Crystal record: ReMoSe4 (P21/m)

This crystal was built from WMoTe4 (P21/m; itself made from MoTe2 by substitution) by replacing Te by Se, then replacing W by Re.

PBE+D3(BJ): plane-wave DFT (GPAW), gave the structure
SCAN: meta-GGA DFT (VASP), at the PBE+D3(BJ) geometry

Computing times, on virtual CPUs of a shared server
Method | k-points | One run
PBE+D3(BJ) (GPAW) | 5×9×3 | 1.9 min on 6 CPUs
SCAN (VASP) | 5×9×3 | not given
One run is the wall time to compute the 12-atom cell from scratch, at fixed geometry with those k-points, plus any analysis of its bands, orbitals and charges, which differs between methods.

A machine-learned potential finds that this structure, once disturbed, distorts and gains at least 34 meV per atom. The density of states is a broadened average over interpolated bands, and can be 20% or more from the value at the Fermi level itself.

The crystal is monoclinic (P21/m). Its primitive cell in extended XYZ format, in Å:
12
Lattice="5.8898 0 -0.0648 0 3.2589 0 -1.1711 0 12.4894" pbc="T T T"
Mo 1.134 0.815 0.072
Mo 3.584 2.444 12.353
Se 2.797 2.444 4.375
Se 1.922 0.815 8.05
Se 3.409 0.815 1.364
Se 1.31 2.444 11.06
Se 0.485 2.444 1.86
Se 4.233 0.815 10.565
Se -0.17 0.815 4.866
Se 4.889 2.444 7.559
Re 1.217 2.444 6.264
Re 3.501 0.815 6.16

Formation energy (eV/atom): PBE+D3(BJ) gives −0.425
Volume per atom (Å³): PBE+D3(BJ) gives 19.96
Density of states within 0.4 eV of E_F (states/eV per atom): PBE+D3(BJ) gives 0.34, SCAN gives 0.29

It has no band gap in PBE+D3(BJ), and the states at the Fermi level are mainly Re d, Se p and Mo d.